Crystal record: Zr2ScNi3 (Immm)

Zr2ScNi3 was derived from Zr2TiRh3 (Immm) by replacing Ti by Sc, then replacing Rh by Ni.

Structure relaxed by r2SCAN in the program VASP. Also run on that structure: RPA@r2SCAN (VASP). Relaxed separately: PBEsol (VASP) and the machine-learned potential MACE-MPA-0.

Computing times, on virtual CPUs of a shared Intel Xeon server
Method | k-points | One run
r2SCAN (VASP) | 12×12×12 | not given
r2SCAN (GPAW) | 12×12×12 | 46 min on 8 CPUs
PBEsol (VASP) | 12×12×12 | not given
RPA@r2SCAN (VASP) | n/a | not given
MACE-MPA-0 | n/a | under 1 s on 1 CPU
One run is the wall time to compute the 6-atom cell from scratch, at fixed geometry with those k-points, plus any analysis of its bands, orbitals and charges, which differs between methods. The RPA's time for a cell covers about twenty starts of its program, on the primitive cell and several k-meshes, which count as one run.

The properties listed below are for a state with no moment on Ni. The RPA's numerical error is about 5 meV per atom in a crystal with a clear gap and 15 in one without, or at times three times that, so it doesn't resolve smaller differences. Its formation energies count from magnetic elements whose own energies can be 0.1 to 0.2 eV per atom off. The density of states is a broadened average over interpolated bands, and can be 20% or more from the value at the Fermi level itself. A review of the runs doubts the density of states from r2SCAN (VASP) and PBEsol (VASP), as the average over energy may be far from the value at the Fermi level itself, and can even change the other way.

data_Zr2ScNi3
_symmetry_space_group_name_H-M 'Immm'
_symmetry_Int_Tables_number 71
_cell_length_a 3.314
_cell_length_b 4.127
_cell_length_c 14.26
_cell_angle_alpha 90
_cell_angle_beta 90
_cell_angle_gamma 90
loop_
_atom_site_label
_atom_site_fract_x
_atom_site_fract_y
_atom_site_fract_z
Sc1 0.5 0 0
Zr1 0 0 0.3265
Ni1 0 0.5 0
Ni2 0 0 0.141

At 0 K, MACE-MPA-0 finds it unstable, with imaginary vibration in a supercell of 48 atoms (down to 56i cm⁻¹).

Method | Formation energy (eV/atom) | Volume per atom (Å³) | Bulk modulus (GPa) | Density of states at E_F (states/eV per atom)
r2SCAN | −0.426 | 16.25 | n/a | 0.64
PBEsol | −0.433 | 15.86 | n/a | 0.78
RPA@r2SCAN | −0.403 | n/a | n/a | n/a
MACE-MPA-0 | −0.414 | 16.51 | 108 | n/a

It has no band gap in r2SCAN, and the states at the Fermi level are mainly Ni d and Zr d.